Relaxed structures: CaOCl

In CaOCl, every Ca atom was replaced by Mg, Sr or Ba. Each began in the structure of CaOCl, and the atoms and the lattice relaxed within its symmetry.

CaOCl (C2/m), relaxed in PBEsol+D3 (SIESTA):
{"group": "C2/m", "cell": {"a": 6.121, "b": 4.385, "c": 8.255, "beta": 93.06}, "sites": [["Ca", "4i", 0.204, 0, 0.8266], ["Cl", "4i", 0.1966, 0, 0.3407], ["O", "4g", 0, 0.3295, 0]]}

MgOCl (C2/m), unstable to distortion according to a learned potential, relaxed in rVV10 (our DFT code):
{"group": "C2/m", "cell": {"a": 5.776, "b": 3.892, "c": 8.53, "beta": 97.45}, "sites": [["Cl", "4i", 0.2298, 0, 0.3207], ["Mg", "4i", 0.1763, 0, 0.8434], ["O", "4g", 0, 0.3052, 0]]}

MgOCl (C2/m), unstable to distortion according to a learned potential, relaxed in r2SCAN+D3(BJ) (our DFT code):
{"group": "C2/m", "cell": {"a": 5.69, "b": 3.849, "c": 8.517, "beta": 97.97}, "sites": [["Cl", "4i", 0.2336, 0, 0.3175], ["Mg", "4i", 0.1759, 0, 0.8457], ["O", "4g", 0, 0.3074, 0]]}

SrOCl (C2/m), relaxed in rVV10 (our DFT code):
{"group": "C2/m", "cell": {"a": 6.552, "b": 5.155, "c": 7.377, "beta": 93.54}, "sites": [["Cl", "4i", 0.2249, 0, 0.3617], ["O", "4g", 0, 0.3501, 0], ["Sr", "4i", 0.2004, 0, 0.7987]]}

SrOCl (C2/m), relaxed in r2SCAN+D3(BJ) (our DFT code) (doubtful: it relaxed to a cell whose proportions differ from the given one's by over 8%):
{"group": "C2/m", "cell": {"a": 6.479, "b": 5.154, "c": 7.292, "beta": 93.31}, "sites": [["Cl", "4i", 0.2259, 0, 0.36], ["O", "4g", 0, 0.3538, 0], ["Sr", "4i", 0.2026, 0, 0.7989]]}

BaOCl (C2/m), relaxed in HSE06+D3 (VASP):
{"group": "C2/m", "cell": {"a": 6.999, "b": 5.503, "c": 7.489, "beta": 93.81}, "sites": [["Ba", "4i", 0.204, 0, 0.7957], ["Cl", "4i", 0.2207, 0, 0.3612], ["O", "4g", 0, 0.365, 0]]}

BaOCl (C2/m), relaxed in rVV10 (our DFT code):
{"group": "C2/m", "cell": {"a": 6.922, "b": 5.55, "c": 7.508, "beta": 92.83}, "sites": [["Ba", "4i", 0.199, 0, 0.794], ["Cl", "4i", 0.2313, 0, 0.3643], ["O", "4g", 0, 0.3614, 0]]}

BaOCl (C2/m), relaxed in r2SCAN+D3(BJ) (our DFT code):
{"group": "C2/m", "cell": {"a": 6.926, "b": 5.554, "c": 7.411, "beta": 92.83}, "sites": [["Ba", "4i", 0.2026, 0, 0.7954], ["Cl", "4i", 0.2275, 0, 0.3606], ["O", "4g", 0, 0.365, 0]]}

BaOCl (C2/m), relaxed in rev-vdW-DF2 (VASP):
{"group": "C2/m", "cell": {"a": 6.845, "b": 5.537, "c": 7.463, "beta": 92.78}, "sites": [["Ba", "4i", 0.2013, 0, 0.7935], ["Cl", "4i", 0.2329, 0, 0.3634], ["O", "4g", 0, 0.3624, 0]]}

BaOCl (C2/m), relaxed in PBEsol+D3 (SIESTA):
{"group": "C2/m", "cell": {"a": 6.793, "b": 5.481, "c": 7.367, "beta": 93.05}, "sites": [["Ba", "4i", 0.1963, 0, 0.7934], ["Cl", "4i", 0.2374, 0, 0.3656], ["O", "4g", 0, 0.3626, 0]]}

SrOCl (C2/m), held on the lattice of CaOCl, relaxed in HSE06+D3 (VASP):
{"group": "C2/m", "cell": {"a": 6.231, "b": 4.369, "c": 8.785, "beta": 94.88}, "sites": [["Cl", "4i", 0.2123, 0, 0.3559], ["O", "4g", 0, 0.3318, 0], ["Sr", "4i", 0.1926, 0, 0.8197]]}

SrOCl (C2/m), held on the lattice of CaOCl, relaxed in rVV10 (our DFT code):
{"group": "C2/m", "cell": {"a": 6.25, "b": 4.387, "c": 8.563, "beta": 93.51}, "sites": [["Cl", "4i", 0.2012, 0, 0.3644], ["O", "4g", 0, 0.3271, 0], ["Sr", "4i", 0.1991, 0, 0.8143]]}

SrOCl (C2/m), held on the lattice of CaOCl, relaxed in r2SCAN+D3(BJ) (our DFT code):
{"group": "C2/m", "cell": {"a": 6.173, "b": 4.38, "c": 8.553, "beta": 93.59}, "sites": [["Cl", "4i", 0.2069, 0, 0.3617], ["O", "4g", 0, 0.3306, 0], ["Sr", "4i", 0.1982, 0, 0.816]]}
